Relaxed structures: Ba3ScNb2O9

One point defect at a time was put into Ba3ScNb2O9: O vacancy (next to 1 Nb and 1 Sc); Nb vacancy; Ba vacancy (site 1 of 2). The perfect cell has 30 atoms. Its lattice was held, and the atoms relaxed.

A neutral O vacancy (next to 1 Nb and 1 Sc) in Ba3ScNb2O9 (P-3m1), 30-atom cell, relaxed in PBEsol:
29
Lattice="5.7803 0 0 -2.8902 5.0059 0 0 0 14.1639" pbc="T T T"
O 2.884 0.006 0.004
O 1.441 2.505 0.022
O 4.327 2.506 0.004
Nb 2.88 1.675 1.185
O 4.32 0.843 2.298
Ba 0.001 3.337 2.326
O 1.493 0.834 2.355
O 2.914 3.296 2.355
Sc 5.726 0.032 3.475
O -0.027 1.735 4.74
Ba 2.887 1.671 4.711
O 1.374 4.162 4.74
Nb 0.051 3.308 5.912
O 2.869 0.015 7.047
O 4.312 2.514 7.047
O 1.398 2.53 7.149
Ba -2.879 5 7.139
Nb 2.905 1.66 8.279
O 1.501 0.833 9.406
O 4.323 0.842 9.394
O 2.919 3.29 9.406
Ba 0.007 3.333 9.482
Sc -2.882 5.001 10.626
O 0.008 1.703 11.85
Ba 2.896 1.665 11.778
O 1.42 4.148 11.85
O -1.41 4.151 11.851
Nb -0.003 3.339 12.967
Ba 0 0 14.135

A neutral O vacancy (next to 1 Nb and 1 Sc) in Ba3ScNb2O9 (P-3m1), 30-atom cell, relaxed in r2SCAN:
29
Lattice="5.8179 0 0 -2.9089 5.0384 0 0 0 14.255" pbc="T T T"
O 2.904 0.005 0.004
O 1.453 2.52 0.015
O 4.356 2.521 0.004
Nb 2.896 1.687 1.191
O 4.33 0.859 2.321
Ba -0.009 3.364 2.338
O 1.49 0.849 2.357
O 2.919 3.323 2.357
Sc 5.767 0.029 3.49
Ba 2.901 1.684 4.75
O -0.035 1.758 4.772
O 1.369 4.19 4.772
Nb 0.048 3.331 5.924
O 2.9 0.017 7.106
O 4.344 2.518 7.106
O 1.411 2.544 7.218
Ba -2.882 5.023 7.169
Nb 2.931 1.667 8.337
O 1.522 0.837 9.47
O 4.35 0.848 9.463
O 2.945 3.302 9.47
Ba 0.015 3.35 9.527
Sc -2.898 5.032 10.695
O 0.01 1.717 11.929
Ba 2.917 1.675 11.856
O -1.415 4.176 11.934
O 1.427 4.172 11.929
Nb -0.003 3.36 13.046
Ba 5.816 0.001 14.227

A neutral Nb vacancy in Ba3ScNb2O9 (P-3m1), 30-atom cell, relaxed in PBEsol:
29
Lattice="5.7803 0 0 -2.8902 5.0059 0 0 0 14.1639" pbc="T T T"
Nb 2.89 1.669 1.174
O 1.487 0.858 2.213
O 4.293 0.858 2.213
O 2.89 3.289 2.213
Ba 0 3.337 2.588
Sc 0 0 3.407
O 0 1.584 4.661
O -1.519 4.214 4.661
O 1.519 4.214 4.661
Ba 2.89 1.669 4.915
Ba 0 0 6.886
O 2.89 0.087 7.225
O 1.521 2.459 7.225
O 4.26 2.459 7.225
Nb 2.89 1.669 8.271
Ba 0 3.337 9.206
O 1.484 0.857 9.538
O 4.296 0.857 9.538
O 2.89 3.292 9.538
Sc 0 0 10.589
Ba 2.89 1.669 11.748
O 0 1.706 11.911
O -1.413 4.153 11.911
O 1.413 4.153 11.911
Nb 0 3.337 12.92
Ba 0 0 14.125
O 2.89 0.004 14.143
O 1.449 2.501 14.143
O 4.331 2.501 14.143

A neutral Nb vacancy in Ba3ScNb2O9 (P-3m1), 30-atom cell, relaxed in r2SCAN:
29
Lattice="5.8179 0 0 -2.9089 5.0384 0 0 0 14.255" pbc="T T T"
Nb 2.909 1.679 1.177
O 1.504 0.868 2.217
O 4.314 0.868 2.217
O 2.909 3.302 2.217
Ba 0 3.359 2.577
Sc 0 0 3.404
O 0 1.578 4.679
O -1.543 4.25 4.679
O 1.543 4.25 4.679
Ba 2.909 1.679 4.943
Ba 0 0 6.943
O 2.909 0.099 7.292
O 1.54 2.47 7.292
O 4.278 2.47 7.292
Nb 2.909 1.679 8.33
Ba 0 3.359 9.285
O 1.491 0.861 9.606
O 4.327 0.861 9.606
O 2.909 3.317 9.606
Sc 0 0 10.659
Ba 2.909 1.679 11.832
O 0 1.726 11.992
O -1.414 4.175 11.992
O 1.414 4.175 11.992
Nb 0 3.359 13
Ba 0 0 14.209
O 2.909 0.004 14.233
O 1.458 2.517 14.233
O 4.36 2.517 14.233

A neutral Ba vacancy (site 1 of 2) in Ba3ScNb2O9 (P-3m1), 30-atom cell, relaxed in PBEsol:
{"group": "P-3m1", "cell": {"a": 5.78, "c": 14.164}, "sites": [["Ba", "1b", 0, 0, 0.5], ["Ba", "2d", "1/3", "2/3", 0.1586], ["Ba", "2d", "1/3", "2/3", 0.6709], ["Nb", "2d", "1/3", "2/3", 0.4115], ["Nb", "2d", "1/3", "2/3", 0.9186], ["O", "3e", 0, 0.5, 0], ["O", "3f", 0, 0.5, 0.5], ["O", "6i", 0.1711, 0.3422, 0.3375], ["O", "6i", 0.1767, 0.3535, 0.8327], ["Sc", "2c", 0, 0, 0.2384]]}

A neutral Ba vacancy (site 1 of 2) in Ba3ScNb2O9 (P-3m1), 30-atom cell, relaxed in r2SCAN:
{"group": "P-3m1", "cell": {"a": 5.818, "c": 14.255}, "sites": [["Ba", "1b", 0, 0, 0.5], ["Ba", "2d", "1/3", "2/3", 0.1586], ["Ba", "2d", "1/3", "2/3", 0.6703], ["Nb", "2d", "1/3", "2/3", 0.4112], ["Nb", "2d", "1/3", "2/3", 0.9188], ["O", "3e", 0, 0.5, 0], ["O", "3f", 0, 0.5, 0.5], ["O", "6i", 0.172, 0.3439, 0.3375], ["O", "6i", 0.1769, 0.3538, 0.8334], ["Sc", "2c", 0, 0, 0.2372]]}
